Crystal record: PtNi3PbSi (P3m1)

PtNi3PbSi was derived from PtNi3GeSi (P3m1; itself made from Ni2Ge by substitution) by replacing Ge by Pb.

How was it computed?
PBEsol: plane-wave DFT (VASP), gave the structure
SevenNet-l3i5: machine-learned potential, relaxed for itself
TPSS: meta-GGA DFT (VASP), relaxed for itself

Computing times, on virtual CPUs of a shared server
Method | k-points | One run
PBEsol (VASP) | 9×9×3 | 3 min on 4 CPUs
TPSS (VASP) | 9×9×3 | 2.9 min on 16 CPUs
SevenNet-l3i5 | n/a | 1.1 s on 1 CPU
One run is the wall time to compute the 12-atom cell from scratch, at fixed geometry with those k-points, plus any analysis of its bands, orbitals and charges, which differs between methods.

A machine-learned potential finds that this structure, once disturbed, distorts and gains at least 77 meV per atom. The density of states is a broadened average over interpolated bands, and can be 20% or more from the value at the Fermi level itself. The properties listed below are for a state with no moment on Ni.

Where are the atoms?
data_PtNi3PbSi
_symmetry_space_group_name_H-M 'P3m1'
_symmetry_Int_Tables_number 156
_cell_length_a 4.075
_cell_length_b 4.075
_cell_length_c 11.748
_cell_angle_alpha 90
_cell_angle_beta 90
_cell_angle_gamma 120
loop_
_atom_site_label
_atom_site_fract_x
_atom_site_fract_y
_atom_site_fract_z
Si1 0 0 0.8398
Si2 0.6667 0.3333 0.6376
Ni1 0.6667 0.3333 0.4492
Ni2 0.3333 0.6667 0.951
Ni3 0.3333 0.6667 0.2943
Ni4 0 0 0.633
Ni5 0.3333 0.6667 0.5282
Ni6 0.3333 0.6667 0.7316
Pb1 0 0 0.3835
Pb2 0.6667 0.3333 0.1634
Pt1 0 0 0.0422
Pt2 0.6667 0.3333 0.8461

What does the calculation predict?
Formation energy (eV/atom): PBEsol gives −0.180, SevenNet-l3i5 gives −0.182, TPSS gives −0.135
Volume per atom (Å³): PBEsol gives 14.08, SevenNet-l3i5 gives 14.70, TPSS gives 14.25
Density of states within 0.4 eV of E_F (states/eV per atom): PBEsol gives 0.57, TPSS gives 0.58

It has no band gap in PBEsol, and the states at the Fermi level are mainly Ni d.

What is known of its stability?
At 0 K, SevenNet-l3i5 finds it unstable against strain.